Relaxed structures: In3N2P

One point defect at a time was put into In3N2P: N vacancy (site 2 of 4); P vacancy (site 1 of 2); In vacancy (site 6 of 6). The perfect cell has 36 atoms. Its lattice was held, and the atoms relaxed.

In3N2P (P3m1), relaxed in r2SCAN:
{"group": "P3m1", "cell": {"a": 3.738, "c": 18.408}, "sites": [["In", "1a", 0, 0, 0.1328], ["In", "1a", 0, 0, 0.5347], ["In", "1a", 0, 0, 0.8344], ["In", "1c", "2/3", "1/3", 0.3357], ["In", "1c", "2/3", "1/3", 0.6851], ["In", "1c", "2/3", "1/3", 0.9831], ["N", "1a", 0, 0, 0.6523], ["N", "1a", 0, 0, 0.9525], ["N", "1c", "2/3", "1/3", 0.1013], ["N", "1c", "2/3", "1/3", 0.8028], ["P", "1a", 0, 0, 0.273], ["P", "1c", "2/3", "1/3", 0.4721]]}

In3N2P (P3m1), relaxed in PBEsol:
{"group": "P3m1", "cell": {"a": 3.718, "c": 18.399}, "sites": [["In", "1a", 0, 0, 0.1655], ["In", "1a", 0, 0, 0.4649], ["In", "1a", 0, 0, 0.8671], ["In", "1c", "2/3", "1/3", 0.0168], ["In", "1c", "2/3", "1/3", 0.3149], ["In", "1c", "2/3", "1/3", 0.6639], ["N", "1a", 0, 0, 0.0475], ["N", "1a", 0, 0, 0.3478], ["N", "1c", "2/3", "1/3", 0.1973], ["N", "1c", "2/3", "1/3", 0.8986], ["P", "1a", 0, 0, 0.7274], ["P", "1c", "2/3", "1/3", 0.5283]]}

A neutral N vacancy (site 2 of 4) in In3N2P (P3m1), 36-atom cell, relaxed in r2SCAN:
{"group": "P31m", "cell": {"a": 6.475, "c": 18.408}, "sites": [["In", "1a", 0, 0, 0.1674], ["In", "1a", 0, 0, 0.4337], ["In", "1a", 0, 0, 0.8684], ["In", "2b", "1/3", "2/3", 0.1679], ["In", "2b", "1/3", "2/3", 0.472], ["In", "2b", "1/3", "2/3", 0.8648], ["In", "3c", 0, 0.3261, 0.6609], ["In", "3c", 0, 0.3344, 0.0173], ["In", "3c", 0, 0.3515, 0.3193], ["N", "1a", 0, 0, 0.0487], ["N", "2b", "1/3", "2/3", 0.0497], ["N", "2b", "1/3", "2/3", 0.3532], ["N", "3c", 0, 0.3326, 0.2013], ["N", "3c", 0, 0.3349, 0.8988], ["P", "1a", 0, 0, 0.7291], ["P", "2b", "1/3", "2/3", 0.7229], ["P", "3c", 0, 0.303, 0.5237]]}

A neutral N vacancy (site 2 of 4) in In3N2P (P3m1), 36-atom cell, relaxed in PBEsol:
{"group": "P31m", "cell": {"a": 6.441, "c": 18.399}, "sites": [["In", "1a", 0, 0, 0.1677], ["In", "1a", 0, 0, 0.428], ["In", "1a", 0, 0, 0.8689], ["In", "2b", "1/3", "2/3", 0.168], ["In", "2b", "1/3", "2/3", 0.4726], ["In", "2b", "1/3", "2/3", 0.8652], ["In", "3c", 0, 0.648, 0.3194], ["In", "3c", 0, 0.6656, 0.0176], ["In", "3c", 0, 0.6742, 0.6601], ["N", "1a", 0, 0, 0.0489], ["N", "2b", "1/3", "2/3", 0.0498], ["N", "2b", "1/3", "2/3", 0.354], ["N", "3c", 0, 0.6651, 0.899], ["N", "3c", 0, 0.667, 0.2013], ["P", "1a", 0, 0, 0.7297], ["P", "2b", "1/3", "2/3", 0.7234], ["P", "3c", 0, 0.7052, 0.5236]]}

A neutral P vacancy (site 1 of 2) in In3N2P (P3m1), 36-atom cell, relaxed in r2SCAN:
{"group": "P31m", "cell": {"a": 6.475, "c": 18.408}, "sites": [["In", "1a", 0, 0, 0.164], ["In", "1a", 0, 0, 0.464], ["In", "1a", 0, 0, 0.8845], ["In", "2b", "1/3", "2/3", 0.1667], ["In", "2b", "1/3", "2/3", 0.4674], ["In", "2b", "1/3", "2/3", 0.8624], ["In", "3c", 0, 0.2791, 0.6663], ["In", "3c", 0, 0.3333, 0.3154], ["In", "3c", 0, 0.3404, 0.0171], ["N", "1a", 0, 0, 0.0424], ["N", "1a", 0, 0, 0.3463], ["N", "2b", "1/3", "2/3", 0.0477], ["N", "2b", "1/3", "2/3", 0.3486], ["N", "3c", 0, 0.3323, 0.1966], ["N", "3c", 0, 0.336, 0.8967], ["P", "2b", "1/3", "2/3", 0.7212], ["P", "3c", 0, 0.3308, 0.5292]]}

A neutral P vacancy (site 1 of 2) in In3N2P (P3m1), 36-atom cell, relaxed in PBEsol:
{"group": "P31m", "cell": {"a": 6.441, "c": 18.399}, "sites": [["In", "1a", 0, 0, 0.164], ["In", "1a", 0, 0, 0.4638], ["In", "1a", 0, 0, 0.8817], ["In", "2b", "1/3", "2/3", 0.1661], ["In", "2b", "1/3", "2/3", 0.4672], ["In", "2b", "1/3", "2/3", 0.8619], ["In", "3c", 0, 0.6608, 0.0163], ["In", "3c", 0, 0.6664, 0.3155], ["In", "3c", 0, 0.7234, 0.6673], ["N", "1a", 0, 0, 0.0432], ["N", "1a", 0, 0, 0.3467], ["N", "2b", "1/3", "2/3", 0.0474], ["N", "2b", "1/3", "2/3", 0.3492], ["N", "3c", 0, 0.6641, 0.896], ["N", "3c", 0, 0.6674, 0.1969], ["P", "2b", "1/3", "2/3", 0.7213], ["P", "3c", 0, 0.6693, 0.5303]]}

A neutral In vacancy (site 6 of 6) in In3N2P (P3m1), 36-atom cell, relaxed in r2SCAN:
{"group": "P31m", "cell": {"a": 6.475, "c": 18.408}, "sites": [["In", "1a", 0, 0, 0.0306], ["In", "1a", 0, 0, 0.6596], ["In", "2b", "1/3", "2/3", 0.0181], ["In", "2b", "1/3", "2/3", 0.3108], ["In", "2b", "1/3", "2/3", 0.6689], ["In", "3c", 0, 0.6592, 0.4598], ["In", "3c", 0, 0.6662, 0.1638], ["In", "3c", 0, 0.6711, 0.8768], ["N", "1a", 0, 0, 0.1607], ["N", "1a", 0, 0, 0.9066], ["N", "2b", "1/3", "2/3", 0.1933], ["N", "2b", "1/3", "2/3", 0.8983], ["N", "3c", 0, 0.6043, 0.3512], ["N", "3c", 0, 0.655, 0.0434], ["P", "1a", 0, 0, 0.5231], ["P", "2b", "1/3", "2/3", 0.5329], ["P", "3c", 0, 0.6756, 0.7316]]}

A neutral In vacancy (site 6 of 6) in In3N2P (P3m1), 36-atom cell, relaxed in PBEsol:
{"group": "P31m", "cell": {"a": 6.441, "c": 18.399}, "sites": [["In", "1a", 0, 0, 0.0307], ["In", "1a", 0, 0, 0.6586], ["In", "2b", "1/3", "2/3", 0.0177], ["In", "2b", "1/3", "2/3", 0.3111], ["In", "2b", "1/3", "2/3", 0.669], ["In", "3c", 0, 0.3287, 0.8766], ["In", "3c", 0, 0.3345, 0.1638], ["In", "3c", 0, 0.3416, 0.4597], ["N", "1a", 0, 0, 0.1601], ["N", "1a", 0, 0, 0.9068], ["N", "2b", "1/3", "2/3", 0.1939], ["N", "2b", "1/3", "2/3", 0.898], ["N", "3c", 0, 0.3452, 0.0434], ["N", "3c", 0, 0.3919, 0.351], ["P", "1a", 0, 0, 0.5231], ["P", "2b", "1/3", "2/3", 0.5334], ["P", "3c", 0, 0.3229, 0.7321]]}
